Cubic YLi4Ag from first principles

YLi4Ag was modelled from YPd4Ag (F-43m) by replacing Pd by Li.

The DFT code relaxed the cell in r2SCAN, with the DFT code's soft PAW datasets, plane waves to 500 eV, Gaussian smearing of 0.1 eV. A copy was also relaxed with the hybrid HSE06, PBEsol and the machine-learned potential PET-OMat-S.

Computing times, on virtual CPUs of a shared AMD EPYC server
Method | k-points | One run
r2SCAN | 9×9×9 | 33 s on 1 CPU
PBEsol | 9×9×9 | 23 s on 1 CPU
r2SCAN+D3(BJ) | 9×9×9 | 18 s on 1 CPU
HSE06 | 9×9×9 | 32 s on 8 CPUs
HISS | 9×9×9 | 31 s on 8 CPUs
PET-OMat-S | n/a | under 1 s on 1 CPU
One run is the wall time to compute the 6-atom cell from scratch, at fixed geometry with those k-points, plus any analysis of its bands, orbitals and charges, which differs between methods.

The crystal is cubic (F-43m). Its primitive cell in extended XYZ format, in Å:
6
Lattice="0 3.8329 3.8329 3.8329 0 3.8329 3.8329 3.8329 0" pbc="T T T"
Y 0 0 0
Li 4.77 2.895 4.77
Li 4.77 4.77 2.895
Li 2.895 2.895 2.895
Li 2.895 4.77 4.77
Ag 5.749 5.749 5.749

At 0 K, r2SCAN finds no imaginary vibration at the zone centre. In r2SCAN it is unstable against its elements.

Property | Method and value
Formation energy (eV/atom) | r2SCAN gives 0.025, HSE06 gives 0.010, PBEsol gives 0.011, PET-OMat-S gives −0.009
Volume per atom (Å³) | r2SCAN gives 18.77, HSE06 gives 18.95, PBEsol gives 17.98, PET-OMat-S gives 18.65
Bulk modulus (GPa) | HSE06 gives 28, PBEsol gives 32, PET-OMat-S gives 30
Shear modulus (GPa) | HSE06 gives 5, PBEsol gives 9, PET-OMat-S gives 7
Debye temperature from elasticity (K) | HSE06 gives 162, PBEsol gives 205, PET-OMat-S gives 179
Highest TO phonon at Γ (cm⁻¹) | r2SCAN gives 531, HSE06 gives 513, PBEsol gives 540, PET-OMat-S gives 515

It has no band gap in r2SCAN. It has none in HSE06 or HISS either.